Relaxed structures: Mg2GeO4

In Mg2GeO4, one O atom in 16 (site 1 of 2) was replaced by N or P. All runs used one cell of 28 atoms, in which the atoms and the lattice relaxed.

Mg2GeO4 (P-3m1), relaxed in PBE (VASP):
{"group": "P-3m1", "cell": {"a": 6.066, "c": 4.993}, "sites": [["Ge", "2d", "1/3", "2/3", 0.9373], ["Mg", "1a", 0, 0, 0], ["Mg", "3f", 0, 0.5, 0.5], ["O", "2d", "1/3", "2/3", 0.2887], ["O", "6i", 0.1817, 0.3634, 0.7684]]}

N substituting for O (site 1 of 2) in Mg2GeO4 (P-3m1), 1 in 16, spin-polarized, relaxed in PBE (VASP):
28
Lattice="6.0574 0 0 -3.0287 5.2459 0 0 0 10.0845" pbc="T T T"
Ge 3.029 1.749 0.314
O 1.65 0.952 1.169
O 4.408 0.952 1.169
O 3.029 3.341 1.169
N 0 3.497 1.428
Mg 3.029 0.006 2.562
Mg 1.519 2.62 2.562
Mg 4.538 2.62 2.562
O 3.029 1.749 3.605
O 0 1.901 3.903
O -1.383 4.295 3.903
O 1.383 4.295 3.903
Ge 0 3.497 4.742
Mg 0 0 5.07
Ge 3.029 1.749 5.367
O 1.652 0.954 6.211
O 4.405 0.954 6.211
O 3.029 3.338 6.211
O 0 3.497 6.493
Mg 3.029 0 7.559
Mg -1.514 2.623 7.559
Mg 1.514 2.623 7.559
O 3.029 1.749 8.642
O 0 1.899 8.869
O -1.384 4.296 8.869
O 1.384 4.296 8.869
Ge 0 3.497 9.733
Mg 0 0 10.015

P substituting for O (site 1 of 2) in Mg2GeO4 (P-3m1), 1 in 16, spin-polarized, relaxed in PBE (VASP):
28
Lattice="5.9787 0.031 0.0852 -2.9625 5.4027 -0.1341 0.1447 -0.1793 10.3943" pbc="T T T"
Ge 2.968 1.699 0.335
O 1.491 0.746 0.883
O 4.469 0.967 0.986
O 2.534 3.091 1.39
P -0.407 3.91 1.643
Mg 1.23 1.907 2.486
Mg 4.086 0.219 2.792
Mg 3.511 3.479 3.086
O 3.09 1.646 3.812
O 0.165 1.818 4.128
O 1.739 4.326 4.075
O -1.27 4.375 4.283
Ge 0.203 3.495 4.783
Mg -2.765 5.295 5.437
Ge 3.114 1.638 5.597
O 3.145 3.239 6.434
O 1.766 0.889 6.524
O 4.49 0.863 6.481
O 0.219 3.504 6.553
Mg -1.335 2.592 7.663
Mg 3.117 -0.109 7.796
Mg 1.669 2.631 7.779
O -1.278 4.321 8.844
O 3.146 1.694 8.958
O 0.137 1.958 8.983
O 1.495 4.347 8.979
Mg 0.093 0.069 9.913
Ge 0.07 3.577 9.856
